Magnetic moments of Zn3B2VO8 (Pmc21)

The starting structure is that of Mg3B2TiO8 (Pmc21), with Ti replaced by V, and Mg replaced by Zn.

VASP relaxed the atoms and the lattice in PBE+U, with PBE PAW potentials (B, O, V_pv, Zn), a 520 eV cutoff, Gaussian smearing of 0.05 eV, U = 3.25 eV on V d and 7×3×3 k-points along the computed cell's own vectors. r2SCAN was run once at that geometry, with no U, from the same starting spins. The spins are collinear and spin–orbit coupling is left out, so no moment has an orbital part. An atom's moment is the part within a sphere round it, so the atoms' moments needn't add up to the cell's. In a test, such moments on V to Ni lay typically 0.2 to 0.4 μB from measured ordered moments. In a test, a search of spin orders like the one below ended with antiparallel spins for three in four known antiferromagnets, and with parallel ones for seven in eight ferromagnets.

Computing times, on virtual CPUs of a shared Intel Xeon server
Method | k-points | Work | Runs | Total CPU time
PBE+U (VASP) | 7×3×3 | 1 cell of 28 atoms, relaxed | 3 | 1.8 h
r2SCAN (VASP) | 7×3×3 | 1 cell of 28 atoms, fixed geometry | 1 | 72 min
A total includes any relaxation, mostly from another method's geometry, and further runs for band edges, spin states, other properties or references, whose cells and meshes can differ.

The PBE+U formation energy is against the pure elements, each relaxed by the same method but with no U on V. It includes the fitted corrections of Wang et al. (2021) that the Materials Project uses: −0.687 eV for each O and −1.700 eV for each V. In a test on known compounds, such values lay typically 0.05 eV per atom from measured enthalpies, and over 0.18 in one case of ten. It doesn't show whether the crystal is stable against other compounds.

The crystal is orthorhombic (Pmc21). Its 28-atom cell in JSON:
{"lattice_angstrom": [[3.1636, 0.0, 0.0], [0.0, 9.5296, 0.0], [0.0, 0.0, 9.4078]], "species": ["B", "B", "B", "B", "O", "O", "O", "O", "O", "O", "O", "O", "O", "O", "O", "O", "O", "O", "O", "O", "V", "V", "Zn", "Zn", "Zn", "Zn", "Zn", "Zn"], "fractional": [[0.5, 0.3813, 0.6624], [0.5, 0.6187, 0.1624], [0.0, 0.1172, 0.3325], [0.0, 0.8828, 0.8325], [0.5, 0.5108, 0.7362], [0.5, 0.4892, 0.2362], [0.0, 0.9937, 0.255], [0.0, 0.0063, 0.755], [0.5, 0.3784, 0.5178], [0.5, 0.6216, 0.0178], [0.0, 0.1185, 0.4764], [0.0, 0.8815, 0.9764], [0.0, 0.6298, 0.5082], [0.0, 0.3702, 0.0082], [0.5, 0.8567, 0.5265], [0.5, 0.1433, 0.0265], [0.0, 0.7517, 0.7569], [0.0, 0.2483, 0.2569], [0.5, 0.7447, 0.2382], [0.5, 0.2553, 0.7382], [0.5, 0.6939, 0.6176], [0.5, 0.3061, 0.1176], [0.0, 0.5608, 0.9019], [0.0, 0.4392, 0.4019], [0.5, 0.9306, 0.1016], [0.5, 0.0694, 0.6016], [0.0, 0.8115, 0.3689], [0.0, 0.1885, 0.8689]]}

Spin moments in μB, in the same order of atoms:
PBE+U: 0.00 0.00 0.00 0.00 −0.01 −0.01 0.00 0.00 0.00 0.00 0.00 0.00 −0.01 −0.01 −0.07 −0.07 0.00 0.00 0.00 0.00 1.07 1.07 0.00 0.00 0.00 0.00 0.00 0.00
r2SCAN: 0.00 0.00 0.00 0.00 −0.01 −0.01 0.00 0.00 0.00 0.00 0.00 0.00 0.00 0.00 −0.09 −0.09 0.01 0.01 0.00 0.00 1.05 1.05 0.00 0.00 0.00 0.00 0.00 0.00

Net spin moment of the 28-atom cell: PBE+U gives 2.00 μB, r2SCAN gives 2.00 μB
Formation energy: PBE+U gives −2.264 eV/atom
Volume: PBE+U gives 10.13 Å³ per atom

In PBE+U the state given has parallel spins, and a gap at the computed k-points. Its spins started with sizes of 3 μB on V. The crystal was first relaxed from a start with parallel spins, and one other pattern of signs was then tried at that geometry. The first state is the one given. The other had antiparallel spins that cancel, and lay within 1 meV per atom of V of it, above or below. So small a difference leaves the true order open. The relaxation kept the symmetry of the atoms and their starting spins. Any distortions of under 0.02 Å were then averaged out.